Relaxed structures: Ni6CuAgAl4

In Ni6CuAgAl4, every Al atom was replaced by Ga or In. Each began in the structure of Ni6CuAgAl4, and the atoms and the lattice relaxed within its symmetry.

Ni6CuAgAl4 (I4/mmm), relaxed in AM05 (VASP):
{"group": "I4/mmm", "cell": {"a": 4.036, "c": 17.459}, "sites": [["Ag", "2b", 0, 0, 0.5], ["Al", "4e", 0, 0, 0.1666], ["Al", "4e", 0, 0, 0.3325], ["Cu", "2a", 0, 0, 0], ["Ni", "4d", 0, 0.5, 0.25], ["Ni", "8g", 0, 0.5, 0.0903]]}

Ni6CuAgAl4 (I4/mmm), relaxed in BEEF-vdW (VASP):
{"group": "I4/mmm", "cell": {"a": 4.053, "c": 18.296}, "sites": [["Ag", "2b", 0, 0, 0.5], ["Al", "4e", 0, 0, 0.1684], ["Al", "4e", 0, 0, 0.331], ["Cu", "2a", 0, 0, 0], ["Ni", "4d", 0, 0.5, 0.25], ["Ni", "8g", 0, 0.5, 0.0932]]}

Ni6CuAgAl4 (I4/mmm), relaxed in HSEsol (our DFT code):
{"group": "I4/mmm", "cell": {"a": 3.977, "c": 17.742}, "sites": [["Ag", "2b", 0, 0, 0.5], ["Al", "4e", 0, 0, 0.1673], ["Al", "4e", 0, 0, 0.332], ["Cu", "2a", 0, 0, 0], ["Ni", "4d", 0, 0.5, 0.25], ["Ni", "8g", 0, 0.5, 0.0928]]}

Ni6CuAgAl4 (I4/mmm), relaxed in vdW-DF2 (SIESTA):
{"group": "I4/mmm", "cell": {"a": 4.143, "c": 18.677}, "sites": [["Ag", "2b", 0, 0, 0.5], ["Al", "4e", 0, 0, 0.1686], ["Al", "4e", 0, 0, 0.3305], ["Cu", "2a", 0, 0, 0], ["Ni", "4d", 0, 0.5, 0.25], ["Ni", "8g", 0, 0.5, 0.0952]]}

Ni6CuAgGa4 (I4/mmm), relaxed in PBEsol (our DFT code):
{"group": "I4/mmm", "cell": {"a": 4.027, "c": 17.7}, "sites": [["Ag", "2b", 0, 0, 0.5], ["Cu", "2a", 0, 0, 0], ["Ga", "4e", 0, 0, 0.1663], ["Ga", "4e", 0, 0, 0.3327], ["Ni", "4d", 0, 0.5, 0.25], ["Ni", "8g", 0, 0.5, 0.0912]]}

Ni6CuAgGa4 (I4/mmm), relaxed in BEEF-vdW (VASP):
{"group": "I4/mmm", "cell": {"a": 4.107, "c": 18.185}, "sites": [["Ag", "2b", 0, 0, 0.5], ["Cu", "2a", 0, 0, 0], ["Ga", "4e", 0, 0, 0.167], ["Ga", "4e", 0, 0, 0.3321], ["Ni", "4d", 0, 0.5, 0.25], ["Ni", "8g", 0, 0.5, 0.0926]]}

Ni6CuAgGa4 (I4/mmm), relaxed in HSEsol (our DFT code):
{"group": "I4/mmm", "cell": {"a": 3.999, "c": 17.708}, "sites": [["Ag", "2b", 0, 0, 0.5], ["Cu", "2a", 0, 0, 0], ["Ga", "4e", 0, 0, 0.1669], ["Ga", "4e", 0, 0, 0.3323], ["Ni", "4d", 0, 0.5, 0.25], ["Ni", "8g", 0, 0.5, 0.0928]]}

Ni6CuAgGa4 (I4/mmm), relaxed in HSE06 (our DFT code):
{"group": "I4/mmm", "cell": {"a": 4.044, "c": 17.93}, "sites": [["Ag", "2b", 0, 0, 0.5], ["Cu", "2a", 0, 0, 0], ["Ga", "4e", 0, 0, 0.1671], ["Ga", "4e", 0, 0, 0.3321], ["Ni", "4d", 0, 0.5, 0.25], ["Ni", "8g", 0, 0.5, 0.0935]]}

Ni6CuAgIn4 (I4/mmm), relaxed in PBEsol (our DFT code) (doubtful: two programs disagree under PBEsol):
{"group": "I4/mmm", "cell": {"a": 4.414, "c": 17.208}, "sites": [["Ag", "2b", 0, 0, 0.5], ["Cu", "2a", 0, 0, 0], ["In", "4e", 0, 0, 0.1593], ["In", "4e", 0, 0, 0.3373], ["Ni", "4d", 0, 0.5, 0.25], ["Ni", "8g", 0, 0.5, 0.0771]]}

Ni6CuAgIn4 (I4/mmm), relaxed in AM05 (VASP):
{"group": "I4/mmm", "cell": {"a": 4.397, "c": 17.31}, "sites": [["Ag", "2b", 0, 0, 0.5], ["Cu", "2a", 0, 0, 0], ["In", "4e", 0, 0, 0.1595], ["In", "4e", 0, 0, 0.3374], ["Ni", "4d", 0, 0.5, 0.25], ["Ni", "8g", 0, 0.5, 0.0771]]}

Ni6CuAgIn4 (I4/mmm), relaxed in BEEF-vdW (VASP):
{"group": "I4/mmm", "cell": {"a": 4.51, "c": 17.723}, "sites": [["Ag", "2b", 0, 0, 0.5], ["Cu", "2a", 0, 0, 0], ["In", "4e", 0, 0, 0.1596], ["In", "4e", 0, 0, 0.3371], ["Ni", "4d", 0, 0.5, 0.25], ["Ni", "8g", 0, 0.5, 0.0778]]}

Ni6CuAgIn4 (I4/mmm), relaxed in HSEsol (our DFT code):
{"group": "I4/mmm", "cell": {"a": 4.422, "c": 16.905}, "sites": [["Ag", "2b", 0, 0, 0.5], ["Cu", "2a", 0, 0, 0], ["In", "4e", 0, 0, 0.1596], ["In", "4e", 0, 0, 0.3368], ["Ni", "4d", 0, 0.5, 0.25], ["Ni", "8g", 0, 0.5, 0.0793]]}

Ni6CuAgIn4 (I4/mmm), relaxed in HSE06 (our DFT code):
{"group": "I4/mmm", "cell": {"a": 4.479, "c": 17.087}, "sites": [["Ag", "2b", 0, 0, 0.5], ["Cu", "2a", 0, 0, 0], ["In", "4e", 0, 0, 0.1597], ["In", "4e", 0, 0, 0.3368], ["Ni", "4d", 0, 0.5, 0.25], ["Ni", "8g", 0, 0.5, 0.0802]]}

Ni6CuAgIn4 (I4/mmm), relaxed in vdW-DF2 (SIESTA):
{"group": "I4/mmm", "cell": {"a": 4.64, "c": 18.265}, "sites": [["Ag", "2b", 0, 0, 0.5], ["Cu", "2a", 0, 0, 0], ["In", "4e", 0, 0, 0.1588], ["In", "4e", 0, 0, 0.3366], ["Ni", "4d", 0, 0.5, 0.25], ["Ni", "8g", 0, 0.5, 0.0774]]}

Ni6CuAgIn4 (I4/mmm), held on the lattice of Ni6CuAgAl4, relaxed in r2SCAN (our DFT code):
{"group": "I4/mmm", "cell": {"a": 4.001, "c": 17.888}, "sites": [["Ag", "2b", 0, 0, 0.5], ["Cu", "2a", 0, 0, 0], ["In", "4e", 0, 0, 0.1614], ["In", "4e", 0, 0, 0.3371], ["Ni", "4d", 0, 0.5, 0.25], ["Ni", "8g", 0, 0.5, 0.0771]]}

Ni6CuAgIn4 (I4/mmm), held on the lattice of Ni6CuAgAl4, relaxed in PBEsol (our DFT code):
{"group": "I4/mmm", "cell": {"a": 4.03, "c": 17.528}, "sites": [["Ag", "2b", 0, 0, 0.5], ["Cu", "2a", 0, 0, 0], ["In", "4e", 0, 0, 0.1612], ["In", "4e", 0, 0, 0.3371], ["Ni", "4d", 0, 0.5, 0.25], ["Ni", "8g", 0, 0.5, 0.077]]}

Ni6CuAgIn4 (I4/mmm), held on the lattice of Ni6CuAgAl4, relaxed in BEEF-vdW (VASP):
{"group": "I4/mmm", "cell": {"a": 4.053, "c": 18.296}, "sites": [["Ag", "2b", 0, 0, 0.5], ["Cu", "2a", 0, 0, 0], ["In", "4e", 0, 0, 0.1617], ["In", "4e", 0, 0, 0.3371], ["Ni", "4d", 0, 0.5, 0.25], ["Ni", "8g", 0, 0.5, 0.0773]]}

Ni6CuAgIn4 (I4/mmm), held on the lattice of Ni6CuAgAl4, relaxed in HSEsol (our DFT code):
{"group": "I4/mmm", "cell": {"a": 3.977, "c": 17.74}, "sites": [["Ag", "2b", 0, 0, 0.5], ["Cu", "2a", 0, 0, 0], ["In", "4e", 0, 0, 0.1617], ["In", "4e", 0, 0, 0.337], ["Ni", "4d", 0, 0.5, 0.25], ["Ni", "8g", 0, 0.5, 0.0781]]}

Ni6CuAgIn4 (I4/mmm), held on the lattice of Ni6CuAgAl4, relaxed in HSE06 (our DFT code):
{"group": "I4/mmm", "cell": {"a": 4.001, "c": 18.044}, "sites": [["Ag", "2b", 0, 0, 0.5], ["Cu", "2a", 0, 0, 0], ["In", "4e", 0, 0, 0.1618], ["In", "4e", 0, 0, 0.337], ["Ni", "4d", 0, 0.5, 0.25], ["Ni", "8g", 0, 0.5, 0.0783]]}
